Relaxed structures from a DFT study of interstitial Zn in GeSi (F-43m)

They can include metastable forms and reference structures, such as a clean host or a free molecule. Learned potentials proposed many of the starting structures, and made any amorphous part.

A periodic cell (Ge27Si27Zn, charge +2), relaxed in r2SCAN:
55
Lattice="-8.3202 0 8.3202 0 8.3202 8.3202 -8.3202 8.3202 0" pbc="T T T"
Ge -0.024 0.029 0.009
Ge -2.707 2.704 0.064
Ge -5.546 5.548 0.055
Ge -2.724 0.047 2.704
Ge -0.072 2.711 2.697
Ge -5.56 2.789 2.774
Ge -8.337 5.556 2.783
Ge -2.798 5.553 2.777
Ge -5.564 8.321 2.785
Si -4.177 4.173 4.158
Si -6.943 6.935 4.161
Si -9.722 9.713 4.182
Ge -5.54 0.06 5.514
Ge -8.333 2.794 5.538
Ge -2.795 2.787 5.537
Ge -5.559 5.549 5.54
Ge -0.076 5.552 5.522
Ge -8.326 8.316 5.538
Ge -2.803 8.322 5.544
Ge -5.565 11.058 5.546
Ge -11.071 5.565 5.56
Si -6.939 4.17 6.921
Si -4.18 6.937 6.924
Si -12.475 9.732 6.946
Si -6.968 9.712 6.945
Si -9.74 12.482 6.941
Si -9.711 6.975 6.956
Ge -5.557 2.791 8.311
Ge -8.322 5.55 8.298
Ge -2.8 5.556 8.313
Ge -11.101 8.345 8.326
Ge -5.559 8.319 8.303
Ge -8.339 11.11 8.313
Si -9.715 4.213 9.702
Si -12.471 6.977 9.717
Si -6.98 6.978 9.686
Si -15.233 9.705 9.687
Si -9.725 9.745 9.7
Si -4.203 9.712 9.706
Si -12.489 12.488 9.703
Si -6.968 12.481 9.718
Si -9.7 15.239 9.679
Ge -5.577 5.573 11.046
Ge -8.349 8.349 11.076
Ge -11.11 11.11 11.087
Si -9.738 6.98 12.447
Si -15.344 12.439 12.418
Si -12.435 15.336 12.407
Si -12.478 9.72 12.46
Si -6.971 9.735 12.453
Si -9.727 12.486 12.469
Zn -13.835 13.837 13.832
Si -9.702 9.703 15.216
Si -12.43 12.425 15.334
Si -15.281 15.285 15.257

A periodic cell (Ge27Si27Zn), relaxed in r2SCAN:
55
Lattice="-8.3202 0 8.3202 0 8.3202 8.3202 -8.3202 8.3202 0" pbc="T T T"
Ge -2.757 2.737 0.02
Ge -5.558 5.541 0.049
Ge -0.05 0.023 0.055
Ge -2.727 0.015 2.741
Ge -8.318 5.546 2.78
Ge -2.774 5.538 2.776
Ge -5.545 8.316 2.778
Ge -8.34 11.05 2.762
Si -4.161 4.156 4.163
Si -6.93 6.935 4.165
Si -9.705 9.7 4.169
Ge -11.05 5.54 5.54
Ge -5.547 5.538 5.549
Ge -2.778 8.318 5.549
Ge -5.55 11.044 5.547
Ge -11.091 11.086 5.545
Ge -5.55 0.034 5.551
Ge -0.045 5.544 5.558
Ge -8.316 8.315 5.551
Si -6.934 4.157 6.934
Si -9.697 6.941 6.936
Si -4.165 6.936 6.934
Si -12.476 9.725 6.941
Si -6.941 9.7 6.942
Si -9.728 12.481 6.945
Ge -8.321 5.538 8.322
Ge -2.776 5.55 8.32
Ge -11.095 8.317 8.319
Ge -5.548 8.318 8.322
Ge -13.875 11.085 8.324
Ge -8.323 11.096 8.323
Si -9.705 4.168 9.711
Si -12.477 6.942 9.718
Si -6.938 6.942 9.7
Si -15.25 9.702 9.714
Si -9.708 9.712 9.708
Si -4.164 9.699 9.712
Si -12.472 12.479 9.687
Si -6.944 12.479 9.729
Si -9.707 15.257 9.715
Ge -5.542 5.538 11.051
Ge -8.32 8.319 11.096
Ge -11.093 11.097 11.093
Ge -5.542 11.084 11.093
Si -15.291 12.459 12.445
Si -9.718 6.945 12.479
Si -12.474 9.702 12.475
Si -6.94 9.723 12.478
Si -9.688 12.48 12.473
Si -12.456 15.293 12.453
Ge -8.324 11.086 13.873
Zn -13.882 13.889 13.872
Si -9.708 9.703 15.251
Si -12.446 12.454 15.294
Si -15.292 15.303 15.295

A periodic cell (Ge27Si27Zn, charge +1, atomic moments summing to 0.5 μB), relaxed in r2SCAN:
55
Lattice="-8.3202 0 8.3202 0 8.3202 8.3202 -8.3202 8.3202 0" pbc="T T T"
Ge -0.041 0.024 0.026
Ge -2.734 2.72 0.037
Ge -5.554 5.552 0.044
Ge -2.729 0.037 2.716
Ge -0.053 2.72 2.72
Ge -8.329 5.556 2.776
Ge -2.791 5.551 2.772
Ge -5.56 8.323 2.777
Si -4.175 4.171 4.156
Si -6.943 6.942 4.16
Si -9.72 9.711 4.171
Ge -5.556 0.051 5.53
Ge -2.788 2.784 5.537
Ge -5.559 5.55 5.54
Ge -11.064 5.56 5.545
Ge -0.061 5.555 5.532
Ge -8.326 8.323 5.542
Ge -2.796 8.325 5.542
Ge -5.563 11.06 5.542
Si -6.945 4.172 6.923
Si -4.179 6.944 6.924
Si -9.711 6.968 6.944
Si -12.483 9.735 6.936
Si -6.963 9.718 6.941
Si -9.736 12.489 6.936
Ge -5.564 2.784 8.31
Ge -8.33 5.55 8.307
Ge -2.793 5.558 8.309
Ge -11.105 8.341 8.319
Ge -5.56 8.326 8.306
Ge -8.34 11.111 8.316
Si -9.717 4.194 9.702
Si -12.478 6.966 9.713
Si -6.968 6.97 9.687
Si -15.247 9.705 9.693
Si -9.725 9.736 9.701
Si -4.19 9.71 9.704
Si -12.486 12.488 9.687
Si -6.959 12.487 9.716
Si -9.71 15.251 9.693
Ge -5.569 5.561 11.038
Ge -8.343 8.342 11.081
Ge -11.109 11.111 11.086
Ge -5.556 11.104 11.088
Si -15.329 12.451 12.417
Si -12.453 15.32 12.425
Si -9.734 6.968 12.458
Si -12.482 9.717 12.463
Si -6.96 9.735 12.458
Si -9.711 12.488 12.465
Zn -13.851 13.85 13.838
Ge -8.333 11.104 13.862
Si -9.708 9.704 15.229
Si -12.435 12.443 15.315
Si -15.288 15.297 15.268

A periodic cell (Ge27Si27Zn, charge +2), relaxed in r2SCAN:
55
Lattice="-8.3202 0 8.3202 0 8.3202 8.3202 -8.3202 8.3202 0" pbc="T T T"
Ge -0.025 0.038 0.037
Ge -2.772 0.024 2.786
Ge -8.335 5.588 2.804
Si -4.13 4.209 4.139
Si -6.9 6.951 4.156
Si -9.622 9.73 4.176
Zn -4.262 1.483 4.26
Ge -8.295 2.784 5.547
Ge -5.534 5.55 5.548
Ge -11.057 5.537 5.569
Ge -8.283 8.301 5.566
Ge -10.974 11.163 5.603
Si -6.905 4.162 6.922
Si -9.67 6.925 6.939
Si -4.141 6.954 6.911
Si -6.909 9.725 6.921
Si -12.448 9.694 6.969
Si -9.648 12.57 7.012
Ge -11.057 2.798 8.295
Ge -5.531 2.782 8.313
Ge -8.289 5.529 8.311
Ge -13.831 5.561 8.323
Ge -2.793 5.586 8.345
Ge -11.045 8.293 8.33
Ge -5.55 8.305 8.295
Ge -8.312 11.068 8.315
Si -4.161 9.736 9.633
Si -7.012 12.576 9.647
Si -9.676 4.165 9.696
Si -6.917 6.928 9.689
Si -12.464 6.952 9.716
Si -15.222 9.715 9.707
Si -9.701 9.722 9.716
Si -12.464 12.482 9.709
Si -9.712 15.274 9.721
Ge -5.595 11.18 10.973
Ge -5.549 5.537 11.074
Ge -11.05 5.559 11.067
Ge -13.842 8.334 11.096
Ge -8.309 8.299 11.06
Ge -16.6 11.114 11.076
Ge -11.079 11.104 11.097
Si -9.7 6.958 12.477
Si -12.464 9.727 12.476
Si -6.948 9.701 12.461
Si -15.233 12.489 12.486
Si -9.692 12.483 12.481
Si -12.49 15.206 12.51
Ge -8.316 5.558 13.842
Ge -11.081 8.338 13.854
Ge -13.848 11.102 13.861
Ge -13.929 16.537 13.947
Si -9.693 9.718 15.236
Si -12.473 12.488 15.248
Si -15.328 15.218 15.336

A periodic cell (Ge64Si64Zn, charge +2), relaxed in r2SCAN:
129
Lattice="-11.0936 0 11.0936 0 11.0936 11.0936 -11.0936 11.0936 0" pbc="T T T"
Ge -0.047 0.05 0.048
Ge -2.768 2.772 0.008
Ge -5.485 5.489 0.056
Ge -8.318 8.32 0.056
Ge -2.769 0.012 2.77
Ge -5.541 2.776 2.775
Ge -0.006 2.773 2.771
Ge -2.772 5.545 2.776
Ge -8.316 5.551 2.784
Ge -11.094 8.328 2.787
Ge -5.546 8.321 2.784
Ge -8.323 11.098 2.785
Si -4.162 4.165 4.162
Si -6.934 6.939 4.167
Si -9.703 9.708 4.169
Si -12.477 12.482 4.163
Ge -5.484 0.058 5.486
Ge -8.317 2.789 5.545
Ge -2.773 2.778 5.541
Ge -0.051 5.491 5.491
Ge -11.092 5.552 5.549
Ge -5.546 5.551 5.546
Ge -13.854 8.33 5.548
Ge -2.783 8.321 5.545
Ge -11.093 11.097 5.547
Ge -8.325 13.859 5.549
Ge -8.319 8.323 5.554
Si -6.935 4.171 6.934
Si -9.707 6.937 6.934
Si -4.167 6.94 6.934
Si -12.472 9.711 6.939
Si -6.932 9.713 6.933
Si -15.24 12.497 6.948
Si -9.707 12.476 6.937
Si -12.493 15.244 6.948
Ge -8.317 0.061 8.318
Ge -11.094 2.79 8.323
Ge -5.546 2.789 8.317
Ge -13.856 5.551 8.327
Ge -8.32 5.556 8.319
Ge -2.785 5.551 8.316
Ge -16.588 8.323 8.32
Ge -11.088 8.325 8.322
Ge -5.553 8.323 8.319
Ge -0.055 8.322 8.32
Ge -13.859 11.098 8.32
Ge -8.32 11.092 8.321
Ge -2.784 11.098 8.323
Ge -11.094 13.862 8.319
Ge -5.548 13.86 8.325
Ge -8.321 16.593 8.323
Si -9.705 4.172 9.704
Si -12.473 6.94 9.708
Si -6.934 6.938 9.707
Si -15.242 9.732 9.728
Si -9.709 9.713 9.708
Si -4.168 9.708 9.703
Si -18.007 12.504 9.727
Si -12.481 12.485 9.714
Si -6.936 12.476 9.707
Si -9.728 15.244 9.729
Si -15.253 15.259 9.713
Si -12.499 18.011 9.727
Ge -8.323 2.79 11.094
Ge -11.094 5.549 11.095
Ge -5.549 5.553 11.091
Ge -13.86 8.323 11.094
Ge -8.322 8.325 11.088
Ge -2.787 8.328 11.094
Ge -16.635 11.108 11.104
Ge -11.094 11.098 11.094
Ge -5.546 11.097 11.094
Ge -13.867 13.873 11.094
Ge -8.318 13.862 11.094
Ge -11.103 16.639 11.103
Si -12.478 4.165 12.48
Si -15.24 6.95 12.494
Si -9.708 6.941 12.473
Si -18.007 9.73 12.498
Si -12.481 9.717 12.48
Si -6.939 9.711 12.473
Si -20.784 12.494 12.49
Si -15.249 12.492 12.487
Si -9.713 12.485 12.481
Si -4.162 12.482 12.478
Si -6.946 15.243 12.494
Si -18.02 15.26 12.481
Si -12.487 15.254 12.486
Si -15.255 18.023 12.48
Si -9.728 18.011 12.5
Si -12.49 20.787 12.491
Ge -8.327 5.552 13.856
Ge -11.094 8.324 13.86
Ge -5.548 8.329 13.854
Ge -13.868 11.099 13.868
Ge -8.319 11.098 13.859
Ge -16.64 13.875 13.869
Ge -11.095 13.874 13.867
Ge -13.868 16.646 13.868
Si -12.49 6.95 15.243
Si -9.728 9.732 15.242
Si -12.488 12.494 15.248
Si -6.947 12.496 15.242
Si -20.785 15.239 15.237
Si -15.25 15.257 15.25
Si -18.007 18.011 15.234
Si -15.235 20.788 15.235
Si -15.254 9.717 15.254
Si -18.02 12.486 15.254
Si -9.713 15.259 15.253
Si -12.48 18.024 15.255
Ge -8.319 8.325 16.588
Ge -16.641 11.099 16.641
Ge -11.105 11.109 16.633
Ge -13.87 13.875 16.641
Ge -16.636 16.64 16.636
Si -12.497 9.73 18.007
Si -15.254 12.485 18.021
Si -9.727 12.503 18.006
Si -18.008 15.241 18.008
Si -12.481 15.26 18.02
Si -20.862 17.981 17.975
Si -15.235 18.011 18.007
Si -17.973 20.87 17.971
Zn -19.381 19.392 19.396
Si -12.488 12.493 20.784
Si -15.235 15.237 20.787
Si -20.842 20.847 20.842
Si -17.97 17.974 20.867

A periodic cell (Ge64Si64Zn), relaxed in r2SCAN:
129
Lattice="-11.0936 0 11.0936 0 11.0936 11.0936 -11.0936 11.0936 0" pbc="T T T"
Ge -0.039 0.043 0.038
Ge -5.515 5.52 0.035
Ge -8.322 8.326 0.055
Ge -2.775 0.008 2.774
Ge -5.546 2.779 2.773
Ge -8.318 5.546 2.779
Ge -11.098 8.327 2.778
Si -4.162 4.166 4.16
Si -6.933 6.938 4.16
Si -9.707 9.711 4.16
Si -12.479 12.484 4.162
Ge -5.512 0.044 5.511
Ge -8.318 2.783 5.541
Ge -2.775 2.779 5.545
Ge -0.038 5.519 5.513
Ge -11.096 5.552 5.545
Ge -5.549 5.551 5.547
Ge -13.864 8.328 5.543
Ge -8.322 8.324 5.547
Ge -11.093 11.097 5.548
Ge -5.549 11.099 5.548
Ge -8.324 13.868 5.542
Si -6.935 4.165 6.933
Si -9.708 6.936 6.932
Si -4.162 6.938 6.932
Si -12.48 9.711 6.934
Si -6.934 9.709 6.933
Si -15.244 12.495 6.934
Si -9.707 12.483 6.934
Si -12.49 15.249 6.934
Ge -8.321 0.061 8.32
Ge -11.099 2.783 8.323
Ge -5.543 2.783 8.317
Ge -13.863 5.547 8.323
Ge -2.78 5.547 8.317
Ge -8.321 5.552 8.32
Ge -16.587 8.326 8.32
Ge -11.094 8.324 8.319
Ge -5.549 8.324 8.321
Ge -0.056 8.326 8.321
Ge -13.864 11.102 8.318
Ge -8.321 11.096 8.32
Ge -11.099 13.868 8.318
Ge -5.544 13.868 8.323
Ge -8.322 16.592 8.321
Si -9.707 4.165 9.706
Si -12.48 6.938 9.707
Si -6.933 6.936 9.707
Si -15.234 9.719 9.717
Si -9.707 9.709 9.707
Si -4.162 9.711 9.705
Si -18.018 12.507 9.715
Si -12.482 12.485 9.706
Si -6.935 12.483 9.707
Si -9.717 15.237 9.716
Si -15.254 15.257 9.707
Si -12.502 18.02 9.715
Ge -13.869 2.78 11.095
Ge -8.324 2.783 11.098
Ge -11.094 5.552 11.093
Ge -5.546 5.552 11.095
Ge -13.863 8.322 11.1
Ge -8.32 8.324 11.093
Ge -2.779 8.328 11.096
Ge -16.643 11.098 11.092
Ge -11.093 11.099 11.092
Ge -5.549 11.097 11.092
Ge -13.869 13.87 11.093
Ge -8.319 13.868 11.098
Ge -11.095 16.644 11.094
Si -12.481 4.167 12.479
Si -15.245 6.937 12.489
Si -9.709 6.938 12.479
Si -18.017 9.719 12.501
Si -12.48 9.712 12.479
Si -6.935 9.711 12.479
Si -20.8 12.495 12.491
Si -15.254 12.482 12.48
Si -9.707 12.485 12.48
Si -4.163 12.484 12.478
Si -6.934 15.249 12.489
Si -18.027 15.257 12.48
Si -12.48 15.255 12.48
Si -15.252 18.032 12.482
Si -9.716 18.02 12.501
Si -12.492 20.803 12.491
Ge -11.096 2.78 13.868
Ge -8.325 5.547 13.862
Ge -13.868 5.551 13.867
Ge -16.635 8.322 13.871
Ge -11.101 8.323 13.863
Ge -5.545 8.328 13.863
Ge -19.416 11.102 13.871
Ge -13.867 11.096 13.867
Ge -8.32 11.103 13.863
Ge -16.642 13.871 13.866
Ge -11.093 13.87 13.868
Ge -13.868 16.643 13.867
Si -12.491 6.938 15.244
Si -9.718 9.72 15.232
Si -6.934 12.495 15.242
Si -20.801 15.25 15.245
Si -18.019 18.021 15.233
Si -15.245 20.804 15.244
Si -15.255 9.712 15.254
Si -18.028 12.486 15.253
Si -12.48 12.483 15.254
Si -15.254 15.256 15.253
Si -9.708 15.258 15.253
Si -12.483 18.032 15.251
Ge -13.873 8.323 16.634
Ge -8.322 8.326 16.586
Ge -11.093 11.098 16.642
Ge -13.867 13.87 16.641
Ge -16.641 16.644 16.64
Si -12.502 9.719 18.016
Si -15.254 12.485 18.027
Si -9.716 12.507 18.017
Si -18.019 15.238 18.018
Si -12.481 15.257 18.026
Si -20.835 17.997 17.992
Si -15.235 18.021 18.018
Si -17.99 20.841 17.99
Ge -13.872 11.102 19.416
Zn -19.42 19.43 19.414
Si -12.492 12.495 20.799
Si -15.247 15.251 20.8
Si -17.994 17.998 20.833
Si -20.839 20.843 20.838

A periodic cell (Ge64Si64Zn, charge +1, atomic moments summing to 0.5 μB), relaxed in r2SCAN:
129
Lattice="-11.0936 0 11.0936 0 11.0936 11.0936 -11.0936 11.0936 0" pbc="T T T"
Ge -0.043 0.049 0.041
Ge -2.774 2.777 0.002
Ge -5.499 5.504 0.047
Ge -8.319 8.325 0.053
Ge -2.772 0.008 2.771
Ge -5.544 2.778 2.772
Ge -0.005 2.778 2.771
Ge -8.317 5.55 2.78
Ge -2.774 5.547 2.773
Ge -11.096 8.329 2.782
Ge -5.543 8.322 2.779
Ge -8.323 11.101 2.781
Si -4.162 4.165 4.159
Si -6.933 6.94 4.162
Si -9.704 9.71 4.165
Si -12.479 12.484 4.161
Ge -5.501 0.052 5.498
Ge -8.318 2.787 5.543
Ge -2.774 2.78 5.542
Ge -0.048 5.505 5.497
Ge -11.093 5.551 5.546
Ge -5.547 5.552 5.544
Ge -13.858 8.329 5.544
Ge -8.32 8.324 5.55
Ge -2.782 8.322 5.54
Ge -11.094 11.098 5.545
Ge -8.325 13.863 5.543
Si -6.934 4.17 6.931
Si -9.708 6.937 6.931
Si -4.165 6.94 6.93
Si -12.474 9.711 6.935
Si -6.933 9.712 6.931
Si -15.242 12.496 6.939
Si -9.706 12.479 6.934
Si -12.491 15.247 6.939
Ge -8.322 0.06 8.318
Ge -11.096 2.787 8.322
Ge -5.545 2.787 8.314
Ge -13.859 5.55 8.323
Ge -2.783 5.55 8.314
Ge -8.321 5.555 8.318
Ge -16.588 8.326 8.321
Ge -11.09 8.324 8.32
Ge -5.552 8.323 8.318
Ge -0.055 8.325 8.317
Ge -13.86 11.101 8.316
Ge -8.32 11.094 8.319
Ge -2.783 11.101 8.32
Ge -11.097 13.864 8.315
Ge -5.546 13.864 8.322
Ge -8.322 16.593 8.32
Si -9.707 4.171 9.704
Si -12.476 6.94 9.706
Si -6.934 6.937 9.705
Si -15.235 9.727 9.721
Si -9.709 9.713 9.707
Si -4.168 9.711 9.702
Si -18.013 12.505 9.719
Si -12.481 12.485 9.708
Si -6.936 12.481 9.705
Si -9.722 15.239 9.719
Si -15.254 15.258 9.707
Si -12.5 18.018 9.718
Ge -8.325 2.787 11.093
Ge -11.096 5.552 11.093
Ge -5.548 5.552 11.09
Ge -13.862 8.322 11.096
Ge -8.322 8.325 11.088
Ge -2.785 8.329 11.092
Ge -16.638 11.103 11.097
Ge -11.095 11.099 11.092
Ge -5.548 11.099 11.092
Ge -13.867 13.873 11.092
Ge -8.319 13.865 11.095
Ge -11.096 16.644 11.093
Si -12.48 4.165 12.478
Si -15.241 6.944 12.491
Si -9.709 6.941 12.474
Si -18.012 9.726 12.499
Si -12.482 9.715 12.478
Si -6.938 9.712 12.473
Si -20.793 12.495 12.489
Si -15.252 12.489 12.481
Si -9.711 12.486 12.478
Si -4.162 12.483 12.477
Si -6.941 15.247 12.49
Si -18.025 15.258 12.478
Si -12.482 15.258 12.479
Si -15.255 18.028 12.479
Si -9.721 18.018 12.498
Si -12.491 20.795 12.488
Ge -8.326 5.55 13.856
Ge -11.099 8.323 13.858
Ge -5.548 8.329 13.856
Ge -13.868 11.099 13.865
Ge -8.319 11.102 13.858
Ge -16.641 13.874 13.866
Ge -11.095 13.873 13.864
Ge -13.868 16.645 13.865
Si -12.493 6.945 15.239
Si -9.723 9.727 15.232
Si -12.484 12.489 15.249
Si -6.941 12.497 15.24
Si -20.793 15.246 15.24
Si -18.015 18.018 15.233
Si -15.242 20.797 15.239
Si -15.254 9.716 15.251
Si -18.023 12.486 15.252
Si -15.254 15.259 15.252
Si -9.71 15.258 15.251
Si -12.481 18.027 15.252
Ge -8.324 8.327 16.586
Ge -16.642 11.098 16.638
Ge -11.1 11.103 16.634
Ge -13.869 13.874 16.638
Ge -16.641 16.645 16.639
Si -12.501 9.726 18.009
Si -15.255 12.486 18.021
Si -9.723 12.505 18.009
Si -18.015 15.239 18.012
Si -12.481 15.258 18.022
Si -20.852 17.986 17.977
Si -15.235 18.018 18.012
Si -17.983 20.856 17.98
Zn -19.399 19.403 19.402
Si -12.492 12.495 20.79
Si -15.242 15.246 20.791
Si -20.842 20.846 20.839
Si -17.978 17.983 20.852

A periodic cell (Ge27Si27Zn, charge +2), relaxed in r2SCAN:
55
Lattice="-8.3202 0 8.3202 0 8.3202 8.3202 -8.3202 8.3202 0" pbc="T T T"
Ge -0.021 2.742 2.742
Ge -2.814 5.554 2.742
Ge -5.596 8.29 2.742
Si -4.17 4.163 4.141
Si -6.965 6.919 4.135
Si -9.733 9.716 4.145
Ge -2.795 2.774 5.523
Ge -5.58 5.532 5.506
Ge -0.02 5.559 5.543
Ge -8.357 8.294 5.503
Zn -4.112 9.812 6.796
Si -6.948 4.156 6.91
Si -9.744 6.944 6.91
Si -4.147 6.875 6.891
Si -12.498 9.718 6.908
Si -7.016 9.722 6.894
Si -9.727 12.477 6.9
Ge -5.562 2.772 8.291
Ge -8.312 5.577 8.263
Ge -11.121 8.328 8.291
Ge -5.548 8.324 8.29
Ge -8.357 11.107 8.314
Ge -11.085 13.842 8.319
Ge -5.591 13.871 8.322
Ge -8.326 16.607 8.331
Ge -11.051 2.832 8.403
Si -9.647 4.244 9.729
Si -12.5 6.948 9.673
Si -6.943 6.946 9.669
Si -15.261 9.715 9.675
Si -9.742 9.711 9.68
Si -12.5 12.472 9.679
Si -6.959 12.476 9.696
Si -9.717 15.236 9.703
Si -4.158 9.719 9.756
Ge -5.533 5.579 11.038
Ge -8.307 8.353 11.036
Ge -11.112 11.097 11.078
Ge -5.58 11.106 11.094
Ge -8.344 13.841 11.082
Ge -11.089 16.609 11.093
Si -9.653 6.902 12.377
Si -12.517 9.694 12.424
Si -15.335 12.575 12.362
Si -6.952 9.711 12.473
Si -9.732 12.473 12.466
Si -12.503 15.263 12.476
Ge -11.038 8.22 13.782
Ge -8.345 11.096 13.846
Ge -14.007 11.174 13.77
Ge -11.107 13.86 13.837
Ge -5.563 8.329 13.85
Si -12.513 12.521 15.244
Si -15.262 15.266 15.229
Si -9.688 9.69 15.252

A periodic cell (Ge27Si27Zn, charge +2), relaxed in r2SCAN:
55
Lattice="-8.3202 0 8.3202 0 8.3202 8.3202 -8.3202 8.3202 0" pbc="T T T"
Ge -2.682 2.679 0.042
Ge -5.534 5.543 0.036
Ge -2.692 0.011 2.694
Ge -0.032 2.683 2.69
Ge -5.532 2.776 2.78
Ge -8.302 5.542 2.787
Ge -2.776 5.54 2.782
Ge -5.557 8.299 2.786
Si -4.159 4.167 4.165
Si -6.934 6.93 4.18
Si -9.709 9.702 4.167
Ge -5.536 0.019 5.535
Ge -2.774 2.773 5.535
Ge -0.032 5.546 5.537
Ge -8.321 8.322 5.548
Ge -8.302 2.759 5.558
Ge -5.548 5.539 5.551
Ge -10.955 5.584 5.604
Ge -2.779 8.299 5.562
Ge -5.589 10.962 5.597
Si -6.93 4.164 6.932
Si -4.174 6.929 6.936
Si -12.47 9.72 6.926
Si -9.722 12.48 6.927
Si -9.683 7.018 7.018
Si -7.01 9.697 7.013
Ge -5.554 2.76 8.302
Ge -8.321 5.53 8.318
Ge -2.779 5.544 8.305
Ge -5.543 8.323 8.32
Ge -11.117 8.363 8.365
Ge -8.359 11.13 8.362
Si -9.707 4.177 9.714
Si -12.471 6.942 9.729
Si -7.021 7.022 9.677
Si -15.228 9.661 9.668
Si -4.167 9.703 9.715
Si -9.748 9.764 9.746
Si -12.487 12.476 9.674
Si -6.925 12.479 9.727
Si -9.663 15.213 9.67
Ge -5.605 5.593 10.95
Ge -8.365 8.367 11.114
Ge -11.136 11.13 11.135
Si -15.385 12.431 12.424
Si -12.427 15.37 12.427
Si -9.723 6.945 12.473
Si -12.481 9.678 12.488
Si -6.926 9.721 12.471
Si -9.674 12.471 12.489
Zn -13.26 13.258 13.26
Si -9.662 9.658 15.237
Si -15.211 15.214 15.216
Si -12.418 12.425 15.394
Ge -16.597 16.583 16.605

A periodic cell (Ge27Si27Zn), relaxed in r2SCAN:
55
Lattice="-8.3202 0 8.3202 0 8.3202 8.3202 -8.3202 8.3202 0" pbc="T T T"
Ge -0.006 0.026 0.023
Ge -5.56 5.567 0.047
Ge -2.782 0.025 2.796
Ge -5.55 2.797 2.791
Ge -2.773 5.527 2.79
Ge -8.327 5.577 2.805
Ge -5.601 8.35 2.812
Ge -8.317 11.121 2.803
Si -4.168 4.174 4.188
Si -6.947 6.956 4.198
Si -9.709 9.734 4.179
Ge -8.316 2.791 5.562
Ge -11.114 5.558 5.572
Ge -5.551 5.565 5.569
Ge -0.034 5.573 5.572
Ge -13.876 8.329 5.574
Ge -8.32 8.354 5.572
Ge -2.802 8.359 5.623
Ge -11.091 11.114 5.57
Ge -5.677 11.236 5.69
Si -9.703 6.951 6.929
Si -12.482 9.731 6.945
Si -6.933 4.181 6.955
Si -4.178 6.956 6.965
Si -6.968 9.759 6.985
Si -9.72 12.506 6.965
Ge -11.107 2.802 8.331
Ge -8.317 5.572 8.334
Ge -2.785 5.574 8.344
Ge -11.088 8.329 8.306
Ge -5.553 8.356 8.334
Ge -13.863 11.109 8.339
Ge -8.321 11.126 8.347
Si -9.697 4.173 9.712
Si -12.495 6.954 9.721
Si -6.912 6.954 9.716
Si -15.257 9.741 9.725
Si -9.695 9.732 9.713
Si -4.162 9.738 9.725
Si -12.492 12.511 9.724
Si -6.945 12.509 9.739
Si -9.714 15.285 9.732
Ge -8.285 8.333 11.105
Ge -11.066 11.162 11.087
Ge -13.876 13.877 11.127
Si -11.379 8.603 11.387
Si -9.708 6.96 12.51
Si -6.923 9.733 12.5
Si -15.292 12.538 12.518
Si -9.704 12.514 12.514
Si -12.487 15.277 12.501
Zn -12.656 9.954 12.689
Si -9.705 9.743 15.275
Si -12.507 12.536 15.307
Si -15.267 15.276 15.282

A periodic cell (Ge27Si27Zn, charge +1, atomic moments summing to 0.5 μB), relaxed in r2SCAN:
55
Lattice="-8.3202 0 8.3202 0 8.3202 8.3202 -8.3202 8.3202 0" pbc="T T T"
Ge -5.532 5.532 0
Zn -1.397 1.34 1.407
Ge -2.762 5.523 2.763
Si -4.142 4.136 4.144
Si -6.906 6.908 4.144
Si -9.685 9.678 4.176
Ge -5.524 5.517 5.528
Ge -8.286 8.277 5.539
Ge -11.082 11.073 5.536
Ge -5.529 11.052 5.53
Si -6.909 4.138 6.91
Si -9.691 6.915 6.923
Si -4.141 6.908 6.91
Si -12.46 9.689 6.92
Si -6.919 9.692 6.92
Si -9.686 12.462 6.916
Ge -8.288 5.524 8.29
Ge -11.072 8.301 8.302
Ge -5.537 8.28 8.287
Ge -13.837 11.08 8.296
Ge -8.302 11.075 8.301
Ge -11.078 13.841 8.296
Si -9.684 4.171 9.687
Si -12.451 6.918 9.687
Si -6.923 6.919 9.688
Si -15.201 9.689 9.692
Si -9.688 9.696 9.685
Si -4.173 9.676 9.689
Si -12.458 12.466 9.692
Si -6.916 12.461 9.687
Si -9.692 15.223 9.698
Ge -5.537 5.524 11.059
Ge -13.835 8.284 11.085
Ge -8.306 8.302 11.069
Ge -16.554 11.124 11.141
Ge -11.074 11.074 11.071
Ge -5.533 11.073 11.081
Ge -8.293 13.84 11.083
Ge -11.148 16.535 11.155
Si -9.688 6.92 12.452
Si -12.457 9.696 12.457
Si -6.92 9.688 12.453
Si -15.194 12.52 12.513
Si -9.693 12.463 12.458
Si -12.542 15.182 12.535
Ge -11.085 8.285 13.837
Ge -8.293 11.079 13.835
Ge -8.32 5.534 13.851
Ge -5.538 8.315 13.854
Ge -11.061 13.844 13.852
Si -9.687 9.688 15.199
Si -12.51 12.514 15.198
Si -15.185 15.201 15.183
Ge -11.134 11.122 16.556
Ge -16.571 16.565 16.573

A periodic cell (Ge27Si27Zn, charge +2), relaxed in HSE06:
55
Lattice="-8.3202 0 8.3202 0 8.3202 8.3202 -8.3202 8.3202 0" pbc="T T T"
Ge -0.033 0.031 0.016
Ge -2.71 2.705 0.059
Ge -5.544 5.548 0.053
Ge -2.729 0.047 2.71
Ge -0.067 2.713 2.698
Ge -5.555 2.79 2.772
Ge -2.796 5.55 2.776
Ge -8.328 5.555 2.777
Ge -5.563 8.319 2.781
Si -4.178 4.176 4.159
Si -6.944 6.939 4.161
Si -9.72 9.715 4.178
Ge -5.553 0.064 5.524
Ge -8.329 2.791 5.542
Ge -2.792 2.788 5.535
Ge -5.561 5.551 5.541
Ge -0.072 5.554 5.523
Ge -8.324 8.32 5.538
Ge -2.8 8.321 5.543
Ge -5.565 11.054 5.548
Ge -11.062 5.56 5.556
Si -6.943 4.177 6.922
Si -4.179 6.939 6.922
Si -12.474 9.735 6.944
Si -6.971 9.716 6.949
Si -9.733 12.481 6.939
Si -9.71 6.976 6.954
Ge -5.561 2.791 8.307
Ge -8.326 5.551 8.305
Ge -2.796 5.556 8.307
Ge -11.102 8.344 8.325
Ge -5.558 8.321 8.301
Ge -8.341 11.108 8.318
Si -9.718 4.207 9.703
Si -12.47 6.973 9.716
Si -6.977 6.98 9.685
Si -15.233 9.706 9.688
Si -9.727 9.742 9.701
Si -4.201 9.712 9.704
Si -12.484 12.486 9.695
Si -6.963 12.479 9.712
Si -9.707 15.238 9.687
Ge -5.577 5.567 11.039
Ge -8.35 8.345 11.077
Ge -11.111 11.108 11.088
Si -9.738 6.975 12.448
Si -6.971 9.738 12.448
Si -15.344 12.435 12.413
Si -12.44 15.336 12.416
Si -12.481 9.718 12.46
Si -9.717 12.484 12.463
Zn -13.84 13.836 13.837
Si -9.705 9.703 15.216
Si -12.426 12.424 15.334
Si -15.293 15.294 15.271
